Crystal record: BeMg2SeS2 (Cm)

BeMg2SeS2 was modelled from BeZn2Te3 (P3m1; itself made from ZnTe by substitution) by replacing 33.3% of the Te by Se in an ordered pattern, then replacing Zn by Mg, then replacing Te by S.

How was it computed?
We optimised the atoms and lattice with plane-wave HSE06 in our DFT code, keeping the symmetry. For comparison we relaxed it with r2SCAN (our DFT code) and the machine-learned potential PET-OMAD-S.

Computing times, on virtual CPUs of a shared AMD EPYC server
Method | k-points | One run
HSE06 (our DFT code) | 6×4×6 | 1.7 min on 6 CPUs
r2SCAN (our DFT code) | 6×4×6 | 2.3 min on 1 CPU
r2SCAN+D4 (our DFT code) | 6×4×6 | 72 s on 1 CPU
MGGAC (VASP) | 6×4×6 | not given
N12-SX (VASP) | 3×2×3 | not given
PET-OMAD-S | n/a | under 1 s on 1 CPU
One run is the wall time to compute the 12-atom cell from scratch, at fixed geometry with those k-points, plus any analysis of its bands, orbitals and charges, which differs between methods.

The formation energy's elemental references include the S8 molecule.

Where are the atoms?
The crystal is monoclinic (Cm). Its primitive cell in extended XYZ format, in Å:
12
Lattice="-1.9368 3.3547 0 -5.8045 -3.3512 0.0001 3.8706 -0.0018 9.6416" pbc="T T T"
Be -0.069 -0.04 4.916
Be -3.799 0.043 4.913
Mg 0.009 2.241 7.799
Mg -1.95 -1.126 7.967
Mg -3.907 -2.256 1.681
Mg -1.896 1.142 1.804
S -0.036 -0.021 6.982
S -3.837 0.021 6.998
S -1.941 1.116 4.263
S -5.819 -1.123 0.762
Se -3.866 -2.232 4.239
Se -1.916 -1.106 0.705

What does the calculation predict?
Band gap (eV): HSE06 gives 3.94, r2SCAN gives 3.51
Formation energy (eV/atom): HSE06 gives −1.292, r2SCAN gives −1.358, PET-OMAD-S gives −1.157
Volume per atom (Å³): HSE06 gives 20.86, r2SCAN gives 20.92, PET-OMAD-S gives 20.64
Bulk modulus (GPa): PET-OMAD-S gives 59
Harmonic-mean hole mass (m_e): HSE06 gives 0.64, r2SCAN gives 0.69

In HSE06 the gap is nearly direct in this ordered cell.

What is known of its stability?
At 0 K, PET-OMAD-S finds no imaginary vibration in a supercell of 48 atoms.